Relaxed structures: Zr4TaN4

Biaxial strain was applied to Zr4TaN4 in the (001) plane. Positive strain is tensile. Indices refer to the conventional cell of the ordered crystal (I4/m). The atoms and the rest of the lattice relaxed, so that the only stress is the imposed one.

Zr4TaN4 (I4/m), relaxed in BEEF-vdW (VASP):
{"group": "I4/m", "cell": {"a": 7.116, "c": 4.655}, "sites": [["N", "8h", 0.0977, 0.7047, 0], ["Ta", "2a", 0, 0, 0], ["Zr", "8h", 0.0998, 0.6982, 0.5]]}

Zr4TaN4 (I4/m), +1% biaxial strain in the (001) plane, relaxed in r2SCAN (VASP):
{"group": "I4/m", "cell": {"a": 7.161, "c": 4.618}, "sites": [["N", "8h", 0.0977, 0.7046, 0], ["Ta", "2a", 0, 0, 0], ["Zr", "8h", 0.0998, 0.6981, 0.5]]}

Zr4TaN4 (I4/m), +1% biaxial strain in the (001) plane, relaxed in PBEsol (VASP):
{"group": "I4/m", "cell": {"a": 7.116, "c": 4.585}, "sites": [["N", "8h", 0.0978, 0.7056, 0], ["Ta", "2a", 0, 0, 0], ["Zr", "8h", 0.1016, 0.696, 0.5]]}

Zr4TaN4 (I4/m), +1% biaxial strain in the (001) plane, relaxed in BEEF-vdW (VASP):
{"group": "I4/m", "cell": {"a": 7.187, "c": 4.634}, "sites": [["N", "8h", 0.0978, 0.705, 0], ["Ta", "2a", 0, 0, 0], ["Zr", "8h", 0.1003, 0.6975, 0.5]]}

Zr4TaN4 (I4/m), +2% biaxial strain in the (001) plane, relaxed in r2SCAN (VASP):
{"group": "I4/m", "cell": {"a": 7.232, "c": 4.596}, "sites": [["N", "8h", 0.0977, 0.705, 0], ["Ta", "2a", 0, 0, 0], ["Zr", "8h", 0.1003, 0.6975, 0.5]]}

Zr4TaN4 (I4/m), +2% biaxial strain in the (001) plane, relaxed in PBEsol (VASP):
{"group": "I4/m", "cell": {"a": 7.186, "c": 4.565}, "sites": [["N", "8h", 0.0978, 0.7061, 0], ["Ta", "2a", 0, 0, 0], ["Zr", "8h", 0.1024, 0.6951, 0.5]]}

Zr4TaN4 (I4/m), +2% biaxial strain in the (001) plane, relaxed in BEEF-vdW (VASP):
{"group": "I4/m", "cell": {"a": 7.258, "c": 4.612}, "sites": [["N", "8h", 0.0978, 0.7054, 0], ["Ta", "2a", 0, 0, 0], ["Zr", "8h", 0.1009, 0.6968, 0.5]]}

Zr4TaN4 (I4/m), +3% biaxial strain in the (001) plane, relaxed in r2SCAN (VASP):
{"group": "I4/m", "cell": {"a": 7.303, "c": 4.573}, "sites": [["N", "8h", 0.0977, 0.7053, 0], ["Ta", "2a", 0, 0, 0], ["Zr", "8h", 0.1008, 0.697, 0.5]]}

Zr4TaN4 (I4/m), +3% biaxial strain in the (001) plane, relaxed in PBEsol (VASP):
{"group": "I4/m", "cell": {"a": 7.257, "c": 4.545}, "sites": [["N", "8h", 0.0978, 0.7067, 0], ["Ta", "2a", 0, 0, 0], ["Zr", "8h", 0.1034, 0.6942, 0.5]]}

Zr4TaN4 (I4/m), +3% biaxial strain in the (001) plane, relaxed in BEEF-vdW (VASP):
{"group": "I4/m", "cell": {"a": 7.33, "c": 4.59}, "sites": [["N", "8h", 0.0977, 0.7058, 0], ["Ta", "2a", 0, 0, 0], ["Zr", "8h", 0.1015, 0.6962, 0.5]]}

Zr4TaN4 (I4/m), +3% biaxial strain in the (001) plane, other dimensions held, relaxed in r2SCAN (VASP):
{"group": "I4/m", "cell": {"a": 7.303, "c": 4.639}, "sites": [["N", "8h", 0.0978, 0.7052, 0], ["Ta", "2a", 0, 0, 0], ["Zr", "8h", 0.1017, 0.6963, 0.5]]}

Zr4TaN4 (I4/m), +3% biaxial strain in the (001) plane, other dimensions held, relaxed in PBEsol (VASP):
{"group": "I4/m", "cell": {"a": 7.257, "c": 4.604}, "sites": [["N", "8h", 0.0979, 0.7065, 0], ["Ta", "2a", 0, 0, 0], ["Zr", "8h", 0.1039, 0.6938, 0.5]]}

Zr4TaN4 (I4/m), +3% biaxial strain in the (001) plane, other dimensions held, relaxed in BEEF-vdW (VASP):
{"group": "I4/m", "cell": {"a": 7.33, "c": 4.656}, "sites": [["N", "8h", 0.0979, 0.7057, 0], ["Ta", "2a", 0, 0, 0], ["Zr", "8h", 0.1023, 0.6955, 0.5]]}
